Relaxed structures: MgGa2O4

One point defect at a time was put into MgGa2O4: Ga-on-Mg antisite; Ga vacancy (4-fold site). The perfect cell has 28 atoms. Its lattice was held, and the atoms relaxed.

A neutral Ga-on-Mg antisite in MgGa2O4 (Imma), 28-atom cell, relaxed in PBEsol (VASP):
{"group": "P2/m", "cell": {"a": 5.825, "b": 5.917, "c": 8.258, "beta": 90.0}, "sites": [["Ga", "1e", 0.5, 0.5, 0], ["Ga", "2m", 0.2546, 0, 0.1203], ["Ga", "2n", 0.2475, 0.5, 0.3826], ["Ga", "4o", 0.2469, 0.2494, 0.7472], ["Mg", "1b", 0, 0.5, 0], ["Mg", "1c", 0, 0, 0.5], ["Mg", "1g", 0.5, 0, 0.5], ["O", "2m", 0.0153, 0, 0.7505], ["O", "2m", 0.4805, 0, 0.7482], ["O", "2n", 0.0162, 0.5, 0.7529], ["O", "2n", 0.4864, 0.5, 0.7578], ["O", "4o", 0.2502, 0.241, 0.5104], ["O", "4o", 0.2563, 0.2645, 0.99]]}

A neutral Ga vacancy (4-fold site) in MgGa2O4 (Imma), 28-atom cell, spin-polarized, relaxed in PBEsol (VASP):
27
Lattice="-5.8254 0 0 0 -5.917 0 0 0 8.2582" pbc="T T T"
O -4.275 -4.438 0.001
O -1.551 -4.438 0.001
O -2.913 -5.854 1.97
O -2.913 -3.022 1.97
Mg -4.32 -4.438 2.076
Mg -1.506 -4.438 2.076
O 0 -5.688 2.263
O 0 -3.188 2.263
Ga -2.913 -1.479 2.979
O -4.455 -1.479 4.116
O -1.371 -1.479 4.116
Ga 0 -5.905 4.151
O -4.437 -4.438 4.163
O -1.389 -4.438 4.163
Ga 0 -2.971 4.151
Ga -2.913 -4.438 5.232
O 0 -2.899 6.115
O 0 -0.06 6.115
O -2.913 -2.914 6.244
Mg -4.357 -1.479 6.17
Mg -1.468 -1.479 6.17
O -2.913 -0.045 6.244
Ga 0 -4.438 7.175
Ga -2.913 -5.887 8.238
Ga -2.913 -2.988 8.238
O -4.108 -1.479 8.177
O -1.717 -1.479 8.177
